Crystal record: WVSi4 (I41/amd)

This crystal was built from WMoSi4 (I41/amd; itself made from WSi2 by substitution) by replacing Mo by V.

Structure relaxed by r2SCAN in the program VASP. Relaxed separately: PBEsol (Quantum ESPRESSO) and the machine-learned potential MACE-MPA-0.

Computing times, on virtual CPUs of a shared server
Method | k-points | One run
r2SCAN (VASP) | 7×7×7 | not given
r2SCAN (GPAW) | 7×7×7 | 8 min on 8 CPUs
PBEsol (Quantum ESPRESSO) | 7×7×7 | not given
MACE-MPA-0 | n/a | under 1 s on 1 CPU
One run is the wall time to compute the 12-atom cell from scratch, at fixed geometry with those k-points, plus any analysis of its bands, orbitals and charges, which differs between methods.

The density of states is a broadened average over interpolated bands, and can be 20% or more from the value at the Fermi level itself.

The crystal is tetragonal, I41/amd (No. 141, origin choice 1), with a = 4.487 Å, c = 15.550 Å. Its sites are Si 8e (0, 0, 0.1690), 8e (0, 0, 0.3346); V 4b (0, 0, 1/2); W 4a (0, 0, 0).

Property | r2SCAN | PBEsol | MACE-MPA-0
Formation energy (eV/atom) | −0.355 | −0.496 | −0.403
Volume per atom (Å³) | 13.04 | 12.97 | 13.16
Bulk modulus (GPa) | n/a | n/a | 236
Density of states within 0.4 eV of E_F (states/eV per atom) | 0.31 | 0.33 | n/a

It has no band gap in r2SCAN, and the states at the Fermi level are mainly V d and W d.

At 0 K, MACE-MPA-0 finds no imaginary vibration in a supercell of 48 atoms.